Relaxed structures: InAl4N2P3

The amount of As in InAl4N2P3 was varied, by putting it in place of one P atom (site 2 of 3) in cells of 70, 40 and 20 atoms. In each cell the atoms and the lattice relaxed.

InAl4N2P3 (R3m), relaxed in HISS:
{"group": "R3m", "cell": {"a": 3.624, "c": 44.672}, "sites": [["Al", "3a", 0, 0, 0.2039], ["Al", "3a", 0, 0, 0.5907], ["Al", "3a", 0, 0, 0.7977], ["Al", "3a", 0, 0, 0.9974], ["In", "3a", 0, 0, 0.4074], ["N", "3a", 0, 0, 0.5488], ["N", "3a", 0, 0, 0.756], ["P", "3a", 0, 0, 0.1518], ["P", "3a", 0, 0, 0.3511], ["P", "3a", 0, 0, 0.945]]}

As substituting for P (site 2 of 3) in InAl4N2P3 (R3m), 4.76% As, relaxed in r2SCAN:
{"group": "R3", "cell": {"a": 9.665, "c": 44.913}, "sites": [["Al", "3a", 0, 0, 0.0621], ["Al", "3a", 0, 0, 0.448], ["Al", "3a", 0, 0, 0.655], ["Al", "3a", 0, 0, 0.8545], ["Al", "9b", 0.0462, 0.2374, 0.3217], ["Al", "9b", 0.0479, 0.239, 0.1148], ["Al", "9b", 0.048, 0.2381, 0.7278], ["Al", "9b", 0.0482, 0.2385, 0.5211], ["Al", "9b", 0.1386, 0.7158, 0.6547], ["Al", "9b", 0.1426, 0.7138, 0.448], ["Al", "9b", 0.1428, 0.7145, 0.0612], ["Al", "9b", 0.1431, 0.7145, 0.8545], ["As", "3a", 0, 0, 0.009], ["In", "3a", 0, 0, 0.2645], ["In", "9b", 0.0477, 0.2378, 0.9312], ["In", "9b", 0.1442, 0.7157, 0.2642], ["N", "3a", 0, 0, 0.406], ["N", "3a", 0, 0, 0.6133], ["N", "9b", 0.0469, 0.2378, 0.28], ["N", "9b", 0.0478, 0.2388, 0.0729], ["N", "9b", 0.1415, 0.7148, 0.613], ["N", "9b", 0.1425, 0.7136, 0.406], ["P", "3a", 0, 0, 0.208], ["P", "3a", 0, 0, 0.8021], ["P", "9b", 0.0461, 0.2369, 0.6757], ["P", "9b", 0.0476, 0.2379, 0.8746], ["P", "9b", 0.0485, 0.2382, 0.4688], ["P", "9b", 0.1425, 0.7127, 0.0091], ["P", "9b", 0.1431, 0.7144, 0.8021], ["P", "9b", 0.1432, 0.7148, 0.2078]]}

As substituting for P (site 2 of 3) in InAl4N2P3 (R3m), 4.76% As, relaxed in PBEsol:
{"group": "R3", "cell": {"a": 9.639, "c": 44.937}, "sites": [["Al", "3a", 0, 0, 0.3661], ["Al", "3a", 0, 0, 0.5741], ["Al", "3a", 0, 0, 0.7737], ["Al", "3a", 0, 0, 0.9807], ["Al", "9b", 0.0471, 0.8093, 0.6474], ["Al", "9b", 0.0477, 0.8095, 0.0338], ["Al", "9b", 0.0479, 0.8098, 0.2407], ["Al", "9b", 0.0492, 0.805, 0.4407], ["Al", "9b", 0.1421, 0.4275, 0.9805], ["Al", "9b", 0.1421, 0.4294, 0.7737], ["Al", "9b", 0.143, 0.4286, 0.3672], ["Al", "9b", 0.1431, 0.4281, 0.5741], ["As", "3a", 0, 0, 0.4194], ["In", "3a", 0, 0, 0.1641], ["In", "9b", 0.0491, 0.8109, 0.831], ["In", "9b", 0.1433, 0.4289, 0.1641], ["N", "3a", 0, 0, 0.0228], ["N", "3a", 0, 0, 0.8155], ["N", "9b", 0.0472, 0.8093, 0.6895], ["N", "9b", 0.0481, 0.8081, 0.4825], ["N", "9b", 0.1422, 0.4276, 0.0225], ["N", "9b", 0.1424, 0.4289, 0.8155], ["P", "3a", 0, 0, 0.2203], ["P", "3a", 0, 0, 0.6264], ["P", "9b", 0.0459, 0.8092, 0.0861], ["P", "9b", 0.0477, 0.8098, 0.293], ["P", "9b", 0.0483, 0.8099, 0.8872], ["P", "9b", 0.1424, 0.4298, 0.4194], ["P", "9b", 0.143, 0.4287, 0.2203], ["P", "9b", 0.1437, 0.4284, 0.6263]]}

As substituting for P (site 2 of 3) in InAl4N2P3 (R3m), 4.76% As, relaxed in HSE06:
{"group": "R3", "cell": {"a": 9.651, "c": 44.885}, "sites": [["Al", "3a", 0, 0, 0.0193], ["Al", "3a", 0, 0, 0.2263], ["Al", "3a", 0, 0, 0.4259], ["Al", "3a", 0, 0, 0.6337], ["Al", "9b", 0.0462, 0.2374, 0.8931], ["Al", "9b", 0.0478, 0.2389, 0.6862], ["Al", "9b", 0.048, 0.2382, 0.2993], ["Al", "9b", 0.0482, 0.2385, 0.0926], ["Al", "9b", 0.1384, 0.7158, 0.226], ["Al", "9b", 0.1427, 0.7138, 0.0193], ["Al", "9b", 0.1428, 0.7145, 0.6326], ["Al", "9b", 0.1431, 0.7145, 0.4259], ["As", "3a", 0, 0, 0.5805], ["In", "3a", 0, 0, 0.836], ["In", "9b", 0.0477, 0.2378, 0.5027], ["In", "9b", 0.1442, 0.7158, 0.8357], ["N", "3a", 0, 0, 0.1846], ["N", "3a", 0, 0, 0.9773], ["N", "9b", 0.0469, 0.2378, 0.8513], ["N", "9b", 0.0479, 0.239, 0.6443], ["N", "9b", 0.1415, 0.7147, 0.1843], ["N", "9b", 0.1424, 0.7136, 0.9773], ["P", "3a", 0, 0, 0.3735], ["P", "3a", 0, 0, 0.7796], ["P", "9b", 0.046, 0.2368, 0.2471], ["P", "9b", 0.0476, 0.2379, 0.4462], ["P", "9b", 0.0485, 0.2382, 0.0403], ["P", "9b", 0.1426, 0.7126, 0.5804], ["P", "9b", 0.1429, 0.7144, 0.3736], ["P", "9b", 0.1432, 0.7148, 0.7794]]}

As substituting for P (site 2 of 3) in InAl4N2P3 (R3m), 8.33% As, relaxed in r2SCAN:
{"group": "R3m", "cell": {"a": 7.313, "c": 44.952}, "sites": [["Al", "3a", 0, 0, 0.2949], ["Al", "3a", 0, 0, 0.5023], ["Al", "3a", 0, 0, 0.7021], ["Al", "3a", 0, 0, 0.9093], ["Al", "9b", 0, 0.5, 0.2959], ["Al", "9b", 0.0011, 0.5005, 0.5028], ["Al", "9b", 0.0065, 0.5032, 0.7026], ["Al", "9b", 0.1673, 0.3346, 0.2422], ["As", "3a", 0, 0, 0.348], ["In", "3a", 0, 0, 0.0937], ["In", "9b", 0.1668, 0.3336, 0.426], ["N", "3a", 0, 0, 0.7437], ["N", "3a", 0, 0, 0.9512], ["N", "9b", 0.0021, 0.501, 0.7442], ["N", "9b", 0.1674, 0.3348, 0.2842], ["P", "3a", 0, 0, 0.1499], ["P", "3a", 0, 0, 0.5545], ["P", "9b", 0.0003, 0.5002, 0.3481], ["P", "9b", 0.0004, 0.5002, 0.5551], ["P", "9b", 0.1669, 0.3338, 0.4824]]}

As substituting for P (site 2 of 3) in InAl4N2P3 (R3m), 8.33% As, relaxed in PBEsol:
{"group": "R3m", "cell": {"a": 7.292, "c": 44.993}, "sites": [["Al", "3a", 0, 0, 0.2946], ["Al", "3a", 0, 0, 0.5022], ["Al", "3a", 0, 0, 0.7022], ["Al", "3a", 0, 0, 0.9094], ["Al", "9b", 0, 0.5, 0.2957], ["Al", "9b", 0.0013, 0.5007, 0.5028], ["Al", "9b", 0.0071, 0.5035, 0.7028], ["Al", "9b", 0.1674, 0.3349, 0.2423], ["As", "3a", 0, 0, 0.3478], ["In", "3a", 0, 0, 0.0938], ["In", "9b", 0.1668, 0.3336, 0.426], ["N", "3a", 0, 0, 0.7439], ["N", "3a", 0, 0, 0.9514], ["N", "9b", 0.0022, 0.5011, 0.7445], ["N", "9b", 0.1675, 0.3349, 0.2844], ["P", "3a", 0, 0, 0.1497], ["P", "3a", 0, 0, 0.5544], ["P", "9b", 0.0004, 0.5002, 0.555], ["P", "9b", 0.0005, 0.5002, 0.3479], ["P", "9b", 0.1669, 0.3339, 0.4822]]}

As substituting for P (site 2 of 3) in InAl4N2P3 (R3m), 8.33% As, relaxed in HSE06:
{"group": "R3m", "cell": {"a": 7.301, "c": 44.907}, "sites": [["Al", "3a", 0, 0, 0.2051], ["Al", "3a", 0, 0, 0.5906], ["Al", "3a", 0, 0, 0.7979], ["Al", "3a", 0, 0, 0.9977], ["Al", "9b", 0.0014, 0.5007, 0.591], ["Al", "9b", "1/6", 0.3333, 0.5374], ["Al", "9b", 0.1672, 0.3345, 0.3306], ["Al", "9b", 0.17, 0.3399, 0.1307], ["As", "3a", 0, 0, 0.1519], ["In", "3a", 0, 0, 0.4065], ["In", "9b", 0.0002, 0.5001, 0.4075], ["N", "3a", 0, 0, 0.5487], ["N", "3a", 0, 0, 0.7562], ["N", "9b", 0.0015, 0.5007, 0.5491], ["N", "9b", 0.1677, 0.3354, 0.089], ["P", "3a", 0, 0, 0.3503], ["P", "3a", 0, 0, 0.9455], ["P", "9b", 0.0005, 0.5002, 0.3511], ["P", "9b", 0.1668, 0.3336, 0.4852], ["P", "9b", 0.1669, 0.3337, 0.2782]]}

As substituting for P (site 2 of 3) in InAl4N2P3 (R3m), 8.33% As, relaxed in HISS:
{"group": "R3m", "cell": {"a": 7.263, "c": 44.75}, "sites": [["Al", "3a", 0, 0, 0.205], ["Al", "3a", 0, 0, 0.5907], ["Al", "3a", 0, 0, 0.7977], ["Al", "3a", 0, 0, 0.9978], ["Al", "9b", 0, 0.5, 0.204], ["Al", "9b", 0.0013, 0.5006, 0.591], ["Al", "9b", 0.1672, 0.3343, 0.3307], ["Al", "9b", 0.1698, 0.3397, 0.1306], ["As", "3a", 0, 0, 0.1519], ["In", "3a", 0, 0, 0.4065], ["In", "9b", 0.0002, 0.5001, 0.4075], ["N", "3a", 0, 0, 0.5489], ["N", "3a", 0, 0, 0.7561], ["N", "9b", 0.0013, 0.5007, 0.5492], ["N", "9b", 0.1676, 0.3353, 0.0889], ["P", "3a", 0, 0, 0.3505], ["P", "3a", 0, 0, 0.9455], ["P", "9b", 0.0004, 0.5002, 0.3512], ["P", "9b", 0.1668, 0.3336, 0.4851], ["P", "9b", 0.1669, 0.3337, 0.2783]]}

As substituting for P (site 2 of 3) in InAl4N2P3 (R3m), 16.7% As, relaxed in r2SCAN (doubtful: the k-mesh, or the interpolation on it, may be too coarse):
20
Lattice="-1.8311 3.1716 0 1.8311 3.1716 0 1.8311 1.0572 -30.0579" pbc="T T T"
Al 0 4.229 -29.989
P 0 4.229 -27.633
Al 1.831 3.172 -26.708
N 1.831 3.172 -24.819
Al 1.831 5.286 -24.317
As 1.831 5.286 -21.897
Al 0 4.229 -20.854
N 0 4.229 -18.99
In 1.831 3.172 -18.291
P 1.831 3.172 -15.758
Al 0 2.114 -14.858
P 0 2.114 -12.509
Al 0 4.229 -11.579
N 0 4.229 -9.696
Al 1.831 3.172 -9.181
P 1.831 3.172 -6.843
Al 0 2.114 -5.927
N 0 2.114 -4.053
In 0 4.229 -3.366
P 0 4.229 -0.825

As substituting for P (site 2 of 3) in InAl4N2P3 (R3m), 16.7% As, relaxed in PBEsol (doubtful: the k-mesh, or the interpolation on it, may be too coarse):
20
Lattice="-1.8261 3.1629 0 1.8261 3.1629 0 1.8261 1.0543 -30.0757" pbc="T T T"
Al 0 4.217 -30.012
P 0 4.217 -27.656
Al 1.826 3.163 -26.724
N 1.826 3.163 -24.828
Al 1.826 5.271 -24.349
As 1.826 5.271 -21.921
Al 0 4.217 -20.855
N 0 4.217 -18.987
In 1.826 3.163 -18.296
P 1.826 3.163 -15.774
Al 0 2.109 -14.862
P 0 2.109 -12.517
Al 0 4.217 -11.577
N 0 4.217 -9.689
Al 1.826 3.163 -9.191
P 1.826 3.163 -6.851
Al 0 2.109 -5.927
N 0 2.109 -4.047
In 0 4.217 -3.373
P 0 4.217 -0.839

As substituting for P (site 2 of 3) in InAl4N2P3 (R3m), 16.7% As, relaxed in HSE06 (doubtful: the k-mesh, or the interpolation on it, may be too coarse):
20
Lattice="-1.8286 3.1672 0 1.8286 3.1672 0 1.8286 1.0557 -30.0103" pbc="T T T"
Al 0 4.223 -29.937
P 0 4.223 -27.585
Al 1.829 3.167 -26.656
N 1.829 3.167 -24.774
Al 1.829 5.279 -24.268
As 1.829 5.279 -21.855
Al 0 4.223 -20.827
N 0 4.223 -18.957
In 1.829 3.167 -18.276
P 1.829 3.167 -15.745
Al 0 2.111 -14.841
P 0 2.111 -12.492
Al 0 4.223 -11.561
N 0 4.223 -9.68
Al 1.829 3.167 -9.172
P 1.829 3.167 -6.834
Al 0 2.111 -5.914
N 0 2.111 -4.042
In 0 4.223 -3.363
P 0 4.223 -0.828

As substituting for P (site 2 of 3) in InAl4N2P3 (R3m), 16.7% As, relaxed in HISS (doubtful: the result may have an error that comes from the set-up or the analysis):
20
Lattice="-1.8199 3.1521 0 1.8199 3.1521 0 1.8199 1.0507 -29.8707" pbc="T T T"
Al 0 4.203 -29.795
P 0 4.203 -27.455
Al 1.82 3.152 -26.526
N 1.82 3.152 -24.657
Al 1.82 5.253 -24.132
As 1.82 5.253 -21.74
Al 0 4.203 -20.737
N 0 4.203 -18.871
In 1.82 3.152 -18.201
P 1.82 3.152 -15.685
Al 0 2.101 -14.785
P 0 2.101 -12.442
Al 0 4.203 -11.515
N 0 4.203 -9.642
Al 1.82 3.152 -9.126
P 1.82 3.152 -6.799
Al 0 2.101 -5.881
N 0 2.101 -4.018
In 0 4.203 -3.34
P 0 4.203 -0.827
